Relaxed structures: HfZr2Ag

Films of HfZr2Ag with (110) faces were cut to different thicknesses. Each has the bulk's composition, and bare surfaces. The in-plane lattice was held at the bulk's, and all atoms relaxed.

HfZr2Ag (P4/mmm), relaxed in r2SCAN+D3(BJ)-ATM:
{"group": "P4/mmm", "cell": {"a": 3.169, "c": 8.424}, "sites": [["Ag", "1b", 0, 0, 0.5], ["Hf", "1a", 0, 0, 0], ["Zr", "2h", 0.5, 0.5, 0.2586]]}

The (110) surface of HfZr2Ag (P4/mmm), 4.4 Å film, relaxed in r2SCAN:
8
Lattice="8.4592 0 0 0 4.4964 0 0 0 15.2237" pbc="T T F"
Zr 2.144 0 6.543
Zr 6.315 0 6.543
Hf 0 2.248 6.666
Ag 4.23 2.248 6.734
Ag 4.23 0 8.49
Hf 0 0 8.558
Zr 2.144 2.248 8.68
Zr 6.315 2.248 8.68

The (110) surface of HfZr2Ag (P4/mmm), 4.4 Å film, relaxed in PBEsol:
8
Lattice="8.3468 0 0 0 4.4476 0 0 0 15.2237" pbc="T T F"
Zr 2.114 0 6.549
Zr 6.232 0 6.549
Hf 0 2.224 6.664
Ag 4.173 2.224 6.731
Ag 4.173 0 8.493
Hf 0 0 8.559
Zr 2.114 2.224 8.675
Zr 6.232 2.224 8.675

The (110) surface of HfZr2Ag (P4/mmm), 4.4 Å film, relaxed in r2SCAN+D3(BJ)-ATM:
8
Lattice="8.4258 0 0 0 4.4815 0 0 0 15.2237" pbc="T T F"
Zr 2.137 0 6.54
Zr 6.289 0 6.54
Hf 0 2.241 6.664
Ag 4.213 2.241 6.73
Ag 4.213 0 8.494
Hf 0 0 8.56
Zr 2.137 2.241 8.684
Zr 6.289 2.241 8.684

The (110) surface of HfZr2Ag (P4/mmm), 6.7 Å film, relaxed in r2SCAN:
12
Lattice="8.4592 0 0 0 4.4964 0 0 0 17.4475" pbc="T T F"
Zr 2.157 0 6.495
Zr 6.302 0 6.495
Ag 4.23 2.248 6.617
Hf 0 2.248 6.68
Hf 0 0 8.724
Ag 4.23 0 8.724
Zr 2.211 2.248 8.724
Zr 6.248 2.248 8.724
Hf 0 2.248 10.768
Ag 4.23 2.248 10.831
Zr 2.157 0 10.953
Zr 6.302 0 10.953

The (110) surface of HfZr2Ag (P4/mmm), 6.7 Å film, relaxed in PBEsol:
12
Lattice="8.3468 0 0 0 4.4476 0 0 0 17.4475" pbc="T T F"
Zr 2.129 0 6.524
Zr 6.218 0 6.524
Ag 4.173 2.224 6.635
Hf 0 2.224 6.686
Hf 0 0 8.724
Ag 4.173 0 8.724
Zr 2.181 2.224 8.724
Zr 6.165 2.224 8.724
Hf 0 2.224 10.762
Ag 4.173 2.224 10.813
Zr 2.129 0 10.924
Zr 6.218 0 10.924

The (110) surface of HfZr2Ag (P4/mmm), 6.7 Å film, relaxed in r2SCAN+D3(BJ)-ATM:
12
Lattice="8.4258 0 0 0 4.4815 0 0 0 17.4475" pbc="T T F"
Zr 2.151 0 6.492
Zr 6.275 0 6.492
Ag 4.213 2.241 6.619
Hf 0 2.241 6.677
Hf 0 0 8.724
Ag 4.213 0 8.724
Zr 2.204 2.241 8.724
Zr 6.222 2.241 8.724
Hf 0 2.241 10.77
Ag 4.213 2.241 10.829
Zr 2.151 0 10.956
Zr 6.275 0 10.956

The (110) surface of HfZr2Ag (P4/mmm), 8.9 Å film, relaxed in r2SCAN:
16
Lattice="8.4592 0 0 0 4.4964 0 0 0 19.6712" pbc="T T F"
Zr 2.187 0 6.49
Zr 6.272 0 6.49
Ag 4.23 2.248 6.614
Hf 0 2.248 6.658
Hf 0 0 8.692
Ag 4.23 0 8.672
Zr 2.167 2.248 8.688
Zr 6.292 2.248 8.688
Zr 2.167 0 10.984
Zr 6.292 0 10.984
Hf 0 2.248 10.98
Ag 4.23 2.248 10.999
Hf 0 0 13.013
Ag 4.23 0 13.057
Zr 2.187 2.248 13.182
Zr 6.272 2.248 13.182

The (110) surface of HfZr2Ag (P4/mmm), 8.9 Å film, relaxed in PBEsol:
16
Lattice="8.3468 0 0 0 4.4476 0 0 0 19.6712" pbc="T T F"
Zr 2.176 0 6.521
Zr 6.171 0 6.521
Hf 0 2.224 6.661
Ag 4.173 2.224 6.657
Hf 0 0 8.684
Ag 4.173 0 8.72
Zr 2.132 2.224 8.694
Zr 6.215 2.224 8.694
Zr 2.132 0 10.978
Zr 6.215 0 10.978
Hf 0 2.224 10.987
Ag 4.173 2.224 10.951
Hf 0 0 13.011
Ag 4.173 0 13.015
Zr 2.176 2.224 13.15
Zr 6.171 2.224 13.15

The (110) surface of HfZr2Ag (P4/mmm), 8.9 Å film, relaxed in r2SCAN+D3(BJ)-ATM:
16
Lattice="8.4258 0 0 0 4.4815 0 0 0 19.6712" pbc="T T F"
Zr 2.183 0 6.491
Zr 6.243 0 6.491
Ag 4.213 2.241 6.62
Hf 0 2.241 6.656
Hf 0 0 8.691
Ag 4.213 0 8.687
Zr 2.159 2.241 8.691
Zr 6.267 2.241 8.691
Zr 2.159 0 10.981
Zr 6.267 0 10.981
Hf 0 2.241 10.98
Ag 4.213 2.241 10.985
Hf 0 0 13.015
Ag 4.213 0 13.051
Zr 2.183 2.241 13.18
Zr 6.243 2.241 13.18

The (110) surface of HfZr2Ag (P4/mmm), 11.1 Å film, relaxed in r2SCAN:
20
Lattice="8.4592 0 0 0 4.4964 0 0 0 21.895" pbc="T T F"
Zr 2.157 0 6.474
Zr 6.302 0 6.474
Ag 4.23 2.248 6.579
Hf 0 2.248 6.659
Ag 4.23 0 8.621
Hf 0 0 8.707
Zr 2.181 2.248 8.674
Zr 6.278 2.248 8.674
Zr 2.202 0 10.947
Zr 6.257 0 10.947
Hf 0 2.248 10.947
Ag 4.23 2.248 10.947
Hf 0 0 13.188
Zr 2.181 2.248 13.221
Zr 6.278 2.248 13.221
Ag 4.23 0 13.274
Hf 0 2.248 15.236
Ag 4.23 2.248 15.316
Zr 2.157 0 15.421
Zr 6.302 0 15.421

The (110) surface of HfZr2Ag (P4/mmm), 11.1 Å film, relaxed in PBEsol:
20
Lattice="8.3468 0 0 0 4.4476 0 0 0 21.895" pbc="T T F"
Zr 2.147 0 6.523
Zr 6.2 0 6.523
Ag 4.173 2.224 6.628
Hf 0 2.224 6.683
Hf 0 0 8.717
Ag 4.173 0 8.688
Zr 2.15 2.224 8.697
Zr 6.197 2.224 8.697
Zr 2.16 0 10.947
Zr 6.187 0 10.947
Hf 0 2.224 10.947
Ag 4.173 2.224 10.947
Hf 0 0 13.178
Ag 4.173 0 13.207
Zr 2.15 2.224 13.198
Zr 6.197 2.224 13.198
Hf 0 2.224 15.212
Ag 4.173 2.224 15.267
Zr 2.147 0 15.372
Zr 6.2 0 15.372

The (110) surface of HfZr2Ag (P4/mmm), 11.1 Å film, relaxed in r2SCAN+D3(BJ)-ATM:
20
Lattice="8.4258 0 0 0 4.4815 0 0 0 21.895" pbc="T T F"
Zr 2.153 0 6.478
Zr 6.273 0 6.478
Ag 4.213 2.241 6.586
Hf 0 2.241 6.662
Ag 4.213 0 8.637
Hf 0 0 8.711
Zr 2.175 2.241 8.681
Zr 6.251 2.241 8.681
Zr 2.193 0 10.947
Zr 6.233 0 10.947
Hf 0 2.241 10.947
Ag 4.213 2.241 10.947
Hf 0 0 13.184
Zr 2.175 2.241 13.214
Zr 6.251 2.241 13.214
Ag 4.213 0 13.258
Hf 0 2.241 15.233
Ag 4.213 2.241 15.309
Zr 2.153 0 15.417
Zr 6.273 0 15.417
